Relaxed structures: BaCoSn3

Shear strain was applied to BaCoSn3 between [110] and [001]. The strain is the decrease of the right angle between them, in hundredths of a radian. Only the atoms relaxed in the strained cells.

BaCoSn3 (I4mm), +1.2% shear strain between [110] and [001], relaxed in r2SCAN (VASP):
{"group": "Cm", "cell": {"a": 6.785, "b": 6.785, "c": 6.429, "beta": 121.16}, "sites": [["Ba", "2a", 0.0077, 0, 0.0143], ["Co", "2a", 0.3429, 0, 0.6875], ["Sn", "2a", 0.0691, 0.5, 0.1396], ["Sn", "4b", 0.009, 0.2502, 0.5171]]}

BaCoSn3 (I4mm), +1.2% shear strain between [110] and [001], relaxed in PBEsol (VASP):
{"group": "Cm", "cell": {"a": 6.711, "b": 6.711, "c": 6.357, "beta": 121.17}, "sites": [["Ba", "2a", 0.0082, 0, 0.015], ["Co", "2a", 0.342, 0, 0.6864], ["Sn", "2a", 0.0692, 0.5, 0.1388], ["Sn", "4b", 0.0092, 0.2502, 0.5178]]}

BaCoSn3 (I4mm), +2.4% shear strain between [110] and [001], relaxed in r2SCAN (VASP):
{"group": "Cm", "cell": {"a": 6.786, "b": 6.785, "c": 6.394, "beta": 120.66}, "sites": [["Ba", "2a", 0.0082, 0, 0.0143], ["Co", "2a", 0.342, 0, 0.6875], ["Sn", "2a", 0.0684, 0.5, 0.1395], ["Sn", "4b", 0.0096, 0.2504, 0.5172]]}

BaCoSn3 (I4mm), +2.4% shear strain between [110] and [001], relaxed in PBEsol (VASP):
{"group": "Cm", "cell": {"a": 6.712, "b": 6.711, "c": 6.323, "beta": 120.67}, "sites": [["Ba", "2a", 0.009, 0, 0.015], ["Co", "2a", 0.3409, 0, 0.6863], ["Sn", "2a", 0.069, 0.5, 0.1387], ["Sn", "4b", 0.0095, 0.2503, 0.5178]]}

BaCoSn3 (I4mm), +3.6% shear strain between [110] and [001], relaxed in r2SCAN (VASP):
{"group": "Cm", "cell": {"a": 6.786, "b": 6.785, "c": 6.36, "beta": 120.16}, "sites": [["Ba", "2a", 0.0087, 0, 0.0142], ["Co", "2a", 0.3411, 0, 0.6874], ["Sn", "2a", 0.0677, 0.5, 0.1393], ["Sn", "4b", 0.0102, 0.2506, 0.5173]]}

BaCoSn3 (I4mm), +3.6% shear strain between [110] and [001], relaxed in PBEsol (VASP):
{"group": "Cm", "cell": {"a": 6.712, "b": 6.711, "c": 6.289, "beta": 120.17}, "sites": [["Ba", "2a", 0.0098, 0, 0.0151], ["Co", "2a", 0.3396, 0, 0.6863], ["Sn", "2a", 0.0688, 0.5, 0.1385], ["Sn", "4b", 0.0098, 0.2505, 0.5179]]}
